Relaxed structures: Y2NiCuC

One point defect at a time was put into Y2NiCuC: C-on-Ni antisite; Cu vacancy. The perfect cell has 30 atoms. Its lattice was held, and the atoms relaxed.

Y2NiCuC (P4/mmm), relaxed in r2SCAN (VASP):
{"group": "P4/mmm", "cell": {"a": 4.937, "c": 3.624}, "sites": [["C", "1b", 0, 0, 0.5], ["Cu", "1c", 0.5, 0.5, 0], ["Ni", "1a", 0, 0, 0], ["Y", "2e", 0, 0.5, 0.5]]}

Y2NiCuC (P4/mmm), relaxed in PBEsol (VASP):
{"group": "P4/mmm", "cell": {"a": 4.882, "c": 3.605}, "sites": [["C", "1b", 0, 0, 0.5], ["Cu", "1c", 0.5, 0.5, 0], ["Ni", "1a", 0, 0, 0], ["Y", "2e", 0, 0.5, 0.5]]}

A neutral C-on-Ni antisite in Y2NiCuC (P4/mmm), 30-atom cell, relaxed in r2SCAN (VASP):
{"group": "I4/mmm", "cell": {"a": 6.983, "c": 21.744}, "sites": [["C", "2a", 0, 0, 0], ["C", "4e", 0, 0, 0.0625], ["C", "4e", 0, 0, 0.2407], ["C", "4e", 0, 0, 0.4138], ["Cu", "4c", 0, 0.5, 0], ["Cu", "8g", 0, 0.5, 0.1646], ["Ni", "2b", 0, 0, 0.5], ["Ni", "4e", 0, 0, 0.1566], ["Ni", "4e", 0, 0, 0.3289], ["Y", "8f", 0.25, 0.25, 0.25], ["Y", "16m", 0.248, 0.248, 0.4173]]}

A neutral C-on-Ni antisite in Y2NiCuC (P4/mmm), 30-atom cell, relaxed in PBEsol (VASP):
{"group": "I4/mmm", "cell": {"a": 6.904, "c": 21.632}, "sites": [["C", "2a", 0, 0, 0], ["C", "4e", 0, 0, 0.0632], ["C", "4e", 0, 0, 0.2406], ["C", "4e", 0, 0, 0.4137], ["Cu", "4c", 0, 0.5, 0], ["Cu", "8g", 0, 0.5, 0.1645], ["Ni", "2b", 0, 0, 0.5], ["Ni", "4e", 0, 0, 0.1561], ["Ni", "4e", 0, 0, 0.3288], ["Y", "8f", 0.25, 0.25, 0.25], ["Y", "16m", 0.2483, 0.2483, 0.4177]]}

A neutral Cu vacancy in Y2NiCuC (P4/mmm), 30-atom cell, relaxed in r2SCAN (VASP):
{"group": "I4/mmm", "cell": {"a": 6.983, "c": 21.744}, "sites": [["C", "4d", 0, 0.5, 0.25], ["C", "8g", 0, 0.5, 0.0828], ["Cu", "2b", 0, 0, 0.5], ["Cu", "4e", 0, 0, 0.1662], ["Cu", "4e", 0, 0, 0.3337], ["Ni", "4c", 0, 0.5, 0], ["Ni", "8g", 0, 0.5, 0.1665], ["Y", "8f", 0.25, 0.25, 0.25], ["Y", "16m", 0.2489, 0.2489, 0.4157]]}

A neutral Cu vacancy in Y2NiCuC (P4/mmm), 30-atom cell, relaxed in PBEsol (VASP):
{"group": "I4/mmm", "cell": {"a": 6.904, "c": 21.632}, "sites": [["C", "4d", 0, 0.5, 0.25], ["C", "8g", 0, 0.5, 0.0829], ["Cu", "2b", 0, 0, 0.5], ["Cu", "4e", 0, 0, 0.1665], ["Cu", "4e", 0, 0, 0.334], ["Ni", "4c", 0, 0.5, 0], ["Ni", "8g", 0, 0.5, 0.1665], ["Y", "8f", 0.25, 0.25, 0.25], ["Y", "16m", 0.249, 0.249, 0.4159]]}
